Monoclinic Cd4ZnTe5 from first principles

The starting structure is that of CdTe (F-43m), with 1/5 of the Cd replaced by Zn in one ordered arrangement.

GPAW relaxed the cell in PBEsol, with GPAW's PBE PAW data sets, plane waves to 550 eV, Gaussian smearing of 0.02 eV. That geometry also served for the hybrid HSE06@PBE (GPAW). A copy was also relaxed with the machine-learned potential MACE-MPA-0.

Computing times, on virtual CPUs of a shared server
Method | k-points | One run
PBEsol (GPAW) | 6×6×6 | 4.2 min on 8 CPUs
HSE06@PBE (GPAW) | 3×3×3 | 7.9 min on 4 CPUs
MACE-MPA-0 | n/a | under 1 s on 1 CPU
One run is the wall time to compute the 10-atom cell from scratch, at fixed geometry with those k-points, plus any analysis of its bands, orbitals and charges, which differs between methods.

Spin-orbit coupling is left out of the properties listed below, though the crystal holds Te.

The crystal is monoclinic (Cm). Its primitive cell in extended XYZ format, in Å:
10
Lattice="1.3007 -4.318 0 6.5161 4.3178 -0.0005 1.3169 2.7516 9.6418" pbc="T T T"
Zn 2.624 0.79 5.786
Cd 2.618 -1.566 9.549
Cd 6.557 1.975 3.885
Cd 5.184 3.916 7.683
Cd 3.9 -1.18 2.008
Te 3.865 -1.191 7.07
Te 1.289 -1.967 1.414
Te 6.657 4.36 5.339
Te 6.48 1.952 9.185
Te 3.897 1.174 3.517

Property | Method and value
Band gap (eV) | PBEsol gives 0.74, HSE06@PBE gives 1.58
Formation energy (eV/atom) | PBEsol gives −0.380, MACE-MPA-0 gives −0.488
Volume per atom (Å³) | PBEsol gives 32.54, MACE-MPA-0 gives 35.25
Bulk modulus (GPa) | MACE-MPA-0 gives 36
Harmonic-mean electron mass (m_e) | PBEsol gives 0.062

In PBEsol the gap is direct; the valence edge is mainly Te p; the conduction edge is mainly Te s and Cd s.

The measured band gap is 1.572 eV at 300 K (quoted by Su, 2020; on samples of about this composition whose sites are disordered), while HSE06@PBE gives 1.58 eV.

At 0 K, MACE-MPA-0 finds no imaginary vibration in a supercell of 40 atoms.